Computed properties of FeCo6 (R-3m)

The starting structure is that of Co (Fm-3m), with 1/7 of the Co replaced by Fe in one ordered arrangement.

Structure relaxed by PBEsol in a DFT program. Relaxed separately: the machine-learned potential MACE-MPA-0.

Computing times, on virtual CPUs of a shared Intel Xeon (Granite Rapids) server
Method | k-points | Work | Runs | Total CPU time
PBEsol | 3×8×1 or 18×18×18 | 4 cells of 7 to 35 atoms, relaxed | 20 | 13 h
MACE-MPA-0 | n/a | 4 cells of 7 to 35 atoms, relaxed, some with phonons and elastic constants | 43 | under 20 s
This crystal was computed as one of a series. A total includes any relaxation, mostly from another method's geometry, and further runs for band edges, spin states, other properties or references, whose cells and meshes can differ.

The density of states is a broadened average over interpolated bands, and can be 20% or more from the value at the Fermi level itself. Bulk FeCo6 was computed with parallel spins. At its relaxed geometry under PBEsol, the lower of two antiparallel starts ends about 20 meV per magnetic atom higher, and no other order was tried.

data_FeCo6
_symmetry_space_group_name_H-M 'R-3m'
_symmetry_Int_Tables_number 166
_cell_length_a 2.458
_cell_length_b 2.458
_cell_length_c 42.243
_cell_angle_alpha 90
_cell_angle_beta 90
_cell_angle_gamma 120
loop_
_atom_site_label
_atom_site_fract_x
_atom_site_fract_y
_atom_site_fract_z
Fe1 0 0 0.5
Co1 0 0 0.0711
Co2 0 0 0.2151
Co3 0 0 0.3569

Property | PBEsol | MACE-MPA-0
Formation energy (eV/atom) | 0.036 | 0.038
Spin moment per atom (μB) | 1.71 | n/a
Volume per atom (Å³) | 10.52 | 11.11
Bulk modulus (GPa) | n/a | 170
Density of states at E_F (states/eV per atom) | 1.12 | n/a

It has no band gap in PBEsol, and the states at the Fermi level are mainly Co d.

At 0 K, MACE-MPA-0 finds no imaginary vibration at the zone centre. In PBEsol it is unstable against its elements.